Relaxed structures: Cd5SeTe4

A uniaxial stress strained Cd5SeTe4 along [110]. Positive strain is tensile. Indices refer to the conventional cell of the ordered crystal (I4/mmm). On the cubic axes of the simpler crystal in which Se and Te aren't told apart, [110] is of the type <100>. The atoms and the rest of the lattice relaxed, so that the only stress is the imposed one.

Cd5SeTe4 (I4/mmm), -2% uniaxial strain along [110], relaxed in PBEsol (VASP):
{"group": "Fmmm", "cell": {"a": 5.81, "b": 5.948, "c": 29.987}, "sites": [["Cd", "4a", 0, 0, 0], ["Cd", "8i", 0, 0, 0.2014], ["Cd", "8i", 0, 0, 0.4064], ["Se", "4b", 0, 0, 0.5], ["Te", "8i", 0, 0, 0.0981], ["Te", "8i", 0, 0, 0.3022]]}

Cd5SeTe4 (I4/mmm), -1% uniaxial strain along [110], relaxed in PBEsol (VASP):
{"group": "Fmmm", "cell": {"a": 5.869, "b": 5.938, "c": 29.882}, "sites": [["Cd", "4a", 0, 0, 0], ["Cd", "8i", 0, 0, 0.2012], ["Cd", "8i", 0, 0, 0.4062], ["Se", "4b", 0, 0, 0.5], ["Te", "8i", 0, 0, 0.0981], ["Te", "8i", 0, 0, 0.3021]]}

Cd5SeTe4 (I4/mmm), +1% uniaxial strain along [110], relaxed in PBEsol (VASP):
{"group": "Fmmm", "cell": {"a": 5.918, "b": 5.988, "c": 29.684}, "sites": [["Cd", "4a", 0, 0, 0], ["Cd", "8i", 0, 0, 0.201], ["Cd", "8i", 0, 0, 0.4059], ["Se", "4b", 0, 0, 0.5], ["Te", "8i", 0, 0, 0.0981], ["Te", "8i", 0, 0, 0.302]]}

Cd5SeTe4 (I4/mmm), +2% uniaxial strain along [110], relaxed in PBEsol (VASP):
{"group": "Fmmm", "cell": {"a": 5.908, "b": 6.047, "c": 29.592}, "sites": [["Cd", "4a", 0, 0, 0], ["Cd", "8i", 0, 0, 0.2009], ["Cd", "8i", 0, 0, 0.4058], ["Se", "4b", 0, 0, 0.5], ["Te", "8i", 0, 0, 0.0981], ["Te", "8i", 0, 0, 0.302]]}

Cd5SeTe4 (I4/mmm), +2% uniaxial strain along [110], other dimensions held, relaxed in PBEsol (VASP):
{"group": "Fmmm", "cell": {"a": 5.928, "b": 6.047, "c": 29.78}, "sites": [["Cd", "4a", 0, 0, 0], ["Cd", "8i", 0, 0, 0.201], ["Cd", "8i", 0, 0, 0.406], ["Se", "4b", 0, 0, 0.5], ["Te", "8i", 0, 0, 0.098], ["Te", "8i", 0, 0, 0.302]]}
